Relaxed structures: Sr8Sb5Te

In Sr8Sb5Te, one Sb atom in 10 (site 1 of 2) was replaced by Ge or Bi. All runs used one cell of 28 atoms, in which the atoms and the lattice relaxed.

Sr8Sb5Te (I-4), relaxed in N12 (VASP):
{"group": "I-4", "cell": {"a": 9.877, "c": 9.886}, "sites": [["Sb", "2a", 0, 0, 0], ["Sb", "8g", 0.1268, 0.2504, 0.3777], ["Sr", "8g", 0.0717, 0.1758, 0.6979], ["Sr", "8g", 0.0734, 0.321, 0.0575], ["Te", "2d", 0, 0.5, 0.75]]}

Sr8Sb5Te (I-4), relaxed in HSE06 (our DFT code):
{"group": "I-4", "cell": {"a": 9.987, "c": 9.998}, "sites": [["Sb", "2a", 0, 0, 0], ["Sb", "8g", 0.1276, 0.2507, 0.3778], ["Sr", "8g", 0.0713, 0.176, 0.6974], ["Sr", "8g", 0.0736, 0.3206, 0.0579], ["Te", "2d", 0, 0.5, 0.75]]}

Ge substituting for Sb (site 1 of 2) in Sr8Sb5Te (I-4), 1 in 10, relaxed in r2SCAN (our DFT code):
{"group": "P-4", "cell": {"a": 9.983, "c": 9.981}, "sites": [["Ge", "1a", 0, 0, 0], ["Sb", "1d", 0.5, 0.5, 0.5], ["Sb", "4h", 0.1271, 0.249, 0.3742], ["Sb", "4h", 0.2477, 0.6324, 0.1202], ["Sr", "4h", 0.0727, 0.1751, 0.694], ["Sr", "4h", 0.0738, 0.32, 0.0555], ["Sr", "4h", 0.1797, 0.5726, 0.4405], ["Sr", "4h", 0.3234, 0.5719, 0.8012], ["Te", "2g", 0, 0.5, 0.7466]]}

Ge substituting for Sb (site 1 of 2) in Sr8Sb5Te (I-4), 1 in 10, relaxed in PBEsol (our DFT code):
{"group": "P-4", "cell": {"a": 9.838, "c": 9.839}, "sites": [["Ge", "1a", 0, 0, 0], ["Sb", "1d", 0.5, 0.5, 0.5], ["Sb", "4h", 0.1268, 0.2491, 0.3749], ["Sb", "4h", 0.2479, 0.631, 0.1208], ["Sr", "4h", 0.0729, 0.1749, 0.6955], ["Sr", "4h", 0.0739, 0.3202, 0.0548], ["Sr", "4h", 0.1789, 0.5731, 0.4418], ["Sr", "4h", 0.3237, 0.5723, 0.8011], ["Te", "2g", 0, 0.5, 0.7473]]}

Ge substituting for Sb (site 1 of 2) in Sr8Sb5Te (I-4), 1 in 10, relaxed in N12 (VASP):
{"group": "P-4", "cell": {"a": 9.86, "c": 9.862}, "sites": [["Ge", "1a", 0, 0, 0], ["Sb", "1d", 0.5, 0.5, 0.5], ["Sb", "4h", 0.1266, 0.2495, 0.3757], ["Sb", "4h", 0.2481, 0.6304, 0.121], ["Sr", "4h", 0.0723, 0.175, 0.6963], ["Sr", "4h", 0.0733, 0.3198, 0.0556], ["Sr", "4h", 0.1789, 0.5732, 0.4417], ["Sr", "4h", 0.3233, 0.5723, 0.8014], ["Te", "2g", 0, 0.5, 0.7476]]}

Ge substituting for Sb (site 1 of 2) in Sr8Sb5Te (I-4), 1 in 10, relaxed in HSE06 (our DFT code):
{"group": "P-4", "cell": {"a": 9.977, "c": 9.973}, "sites": [["Ge", "1a", 0, 0, 0], ["Sb", "1d", 0.5, 0.5, 0.5], ["Sb", "4h", 0.1273, 0.2495, 0.374], ["Sb", "4h", 0.2469, 0.6346, 0.1189], ["Sr", "4h", 0.0719, 0.1754, 0.6929], ["Sr", "4h", 0.0751, 0.3222, 0.0562], ["Sr", "4h", 0.1799, 0.5729, 0.4396], ["Sr", "4h", 0.3225, 0.5713, 0.8004], ["Te", "2g", 0, 0.5, 0.7464]]}

Bi substituting for Sb (site 1 of 2) in Sr8Sb5Te (I-4), 1 in 10, relaxed in r2SCAN (our DFT code):
{"group": "P-4", "cell": {"a": 10.016, "c": 10.018}, "sites": [["Bi", "1a", 0, 0, 0], ["Sb", "1d", 0.5, 0.5, 0.5], ["Sb", "4h", 0.1276, 0.2504, 0.3762], ["Sb", "4h", 0.2491, 0.6287, 0.1219], ["Sr", "4h", 0.072, 0.1767, 0.6945], ["Sr", "4h", 0.075, 0.3238, 0.0575], ["Sr", "4h", 0.1799, 0.5729, 0.4415], ["Sr", "4h", 0.3241, 0.5713, 0.8022], ["Te", "2g", 0, 0.5, 0.749]]}

Bi substituting for Sb (site 1 of 2) in Sr8Sb5Te (I-4), 1 in 10, relaxed in PBEsol (our DFT code):
{"group": "P-4", "cell": {"a": 9.872, "c": 9.872}, "sites": [["Bi", "1a", 0, 0, 0], ["Sb", "1d", 0.5, 0.5, 0.5], ["Sb", "4h", 0.1273, 0.2504, 0.376], ["Sb", "4h", 0.2492, 0.6284, 0.122], ["Sr", "4h", 0.0724, 0.1766, 0.6949], ["Sr", "4h", 0.0752, 0.3246, 0.0566], ["Sr", "4h", 0.1792, 0.5732, 0.4424], ["Sr", "4h", 0.3243, 0.5717, 0.8017], ["Te", "2g", 0, 0.5, 0.749]]}

Bi substituting for Sb (site 1 of 2) in Sr8Sb5Te (I-4), 1 in 10, relaxed in N12 (VASP):
{"group": "P-4", "cell": {"a": 9.9, "c": 9.898}, "sites": [["Bi", "1a", 0, 0, 0], ["Sb", "1d", 0.5, 0.5, 0.5], ["Sb", "4h", 0.1271, 0.2504, 0.3757], ["Sb", "4h", 0.2492, 0.6286, 0.1218], ["Sr", "4h", 0.0723, 0.1772, 0.694], ["Sr", "4h", 0.0752, 0.3256, 0.0571], ["Sr", "4h", 0.1795, 0.5726, 0.4416], ["Sr", "4h", 0.324, 0.5715, 0.8018], ["Te", "2g", 0, 0.5, 0.7489]]}

Bi substituting for Sb (site 1 of 2) in Sr8Sb5Te (I-4), 1 in 10, relaxed in HSE06 (our DFT code):
{"group": "P-4", "cell": {"a": 10.005, "c": 10.006}, "sites": [["Bi", "1a", 0, 0, 0], ["Sb", "1d", 0.5, 0.5, 0.5], ["Sb", "4h", 0.1277, 0.2505, 0.376], ["Sb", "4h", 0.2488, 0.6293, 0.1214], ["Sr", "4h", 0.0717, 0.177, 0.6941], ["Sr", "4h", 0.0753, 0.3242, 0.0576], ["Sr", "4h", 0.1799, 0.5729, 0.441], ["Sr", "4h", 0.3237, 0.5709, 0.802], ["Te", "2g", 0, 0.5, 0.7488]]}
